Relaxed structures: HfTaSe4

Biaxial strain was applied to HfTaSe4 in the (001) plane. Positive strain is tensile. Indices refer to the conventional cell of the ordered crystal (C2/m). The atoms and the rest of the lattice relaxed, so that the only stress is the imposed one.

HfTaSe4 (C2/m), -1% biaxial strain in the (001) plane, relaxed in PBE+D3(BJ) (VASP):
{"group": "C2/m", "cell": {"a": 13.514, "b": 3.524, "c": 6.21, "beta": 116.31}, "sites": [["Hf", "2a", 0, 0, 0], ["Se", "4i", 0.1347, 0, 0.7929], ["Se", "4i", 0.1355, 0.5, 0.3055], ["Ta", "2d", 0, 0.5, 0.5]]}

HfTaSe4 (C2/m), -2% biaxial strain in the (001) plane, relaxed in PBE+D3(BJ) (VASP):
{"group": "C2/m", "cell": {"a": 13.377, "b": 3.488, "c": 6.224, "beta": 115.91}, "sites": [["Hf", "2a", 0, 0, 0], ["Se", "4i", 0.1358, 0, 0.7921], ["Se", "4i", 0.1366, 0.5, 0.3046], ["Ta", "2d", 0, 0.5, 0.5]]}

HfTaSe4 (C2/m), -3% biaxial strain in the (001) plane, relaxed in PBE+D3(BJ) (VASP):
{"group": "C2/m", "cell": {"a": 13.241, "b": 3.453, "c": 6.239, "beta": 115.54}, "sites": [["Hf", "2a", 0, 0, 0], ["Se", "4i", 0.137, 0, 0.7915], ["Se", "4i", 0.1378, 0.5, 0.304], ["Ta", "2d", 0, 0.5, 0.5]]}

HfTaSe4 (C2/m), -3% biaxial strain in the (001) plane, other dimensions held, relaxed in PBE+D3(BJ) (VASP):
{"group": "C2/m", "cell": {"a": 13.241, "b": 3.453, "c": 6.159, "beta": 116.07}, "sites": [["Hf", "2a", 0, 0, 0], ["Se", "4i", 0.1383, 0, 0.7955], ["Se", "4i", 0.139, 0.5, 0.3074], ["Ta", "2d", 0, 0.5, 0.5]]}
